TaAgPd (Ama2)

This crystal was derived from TaPt2 (Cmcm) by replacing Pt by Pd, then replacing 50% of the Pd by Ag in an ordered pattern.

How was it computed?
PBEsol: plane-wave DFT, gave the structure
HSE06: hybrid DFT, relaxed for itself
SevenNet-0: machine-learned potential, relaxed for itself
r2SCAN: meta-GGA DFT, relaxed for itself

Computing times, on virtual CPUs of a shared AMD EPYC server
Method | k-points | One run
PBEsol | 9×9×8 | 77 s on 1 CPU
r2SCAN | 9×9×8 | 76 s on 1 CPU
HSE06 | 7×7×7 | 97 s on 4 CPUs
HISS | 7×7×7 | 99 s on 4 CPUs
SevenNet-0 | n/a | under 1 s on 1 CPU
PBEsol+DMFT (w2dynamics) | 8×10×10 | not given
One run is the wall time to compute the 6-atom cell from scratch, at fixed geometry with those k-points, plus any analysis of its bands, orbitals and charges, which differs between methods. DMFT's k-points and times are for primitive cells, which can have fewer atoms, and one run covers its bands and all the iterations of its loop.

HSE06 tends to make a metal's bands too wide and its moments too large, so a GGA is often nearer to measurement. The density of states is a broadened average over interpolated bands, and can be 20% or more from the value at the Fermi level itself.

Where are the atoms?
The crystal is orthorhombic, Ama2 (No. 40), with a = 4.636 Å, b = 4.891 Å, c = 8.433 Å. Its sites are Ta 4b (1/4, 0.191, 0.497); Ag 4b (1/4, 0.183, 0.169); Pd 4b (1/4, 0.182, 0.834).

What is known of its stability?
At 0 K, PBEsol finds no imaginary vibration at the zone centre. Its PBEsol energy of mixing from TaPd2 and TaAg2 in the Cmcm structure is −30 meV/atom.

What does the calculation predict?
Property | PBEsol | HSE06 | SevenNet-0 | r2SCAN
Formation energy (eV/atom) | −0.076 | −0.068 | −0.037 | −0.017
Volume per atom (Å³) | 15.93 | 16.25 | 16.78 | 16.25
Bulk modulus (GPa) | 202 | 191 | 156 | 193
Density of states within 0.4 eV of E_F (states/eV per atom) | 0.52 | 0.33 | n/a | 0.48
Shear modulus (GPa) | 68 | 41 | 32 | 56
Debye temperature from elasticity (K) | 296 | 232 | 208 | 269

It has no band gap in PBEsol. It has none in HSE06 or HISS either. The force field EAM has no result, as its cell changes shape by over a third as it relaxes. Dynamical mean-field theory (PBEsol+DMFT in w2dynamics; U = 5.1 eV and J = 0.7 eV on Pd d) describes the paramagnet at 600 K. Such results depend on U and J. The paramagnet is a Fermi liquid. It has a mass enhancement of 1.0 and no large unscreened d moment.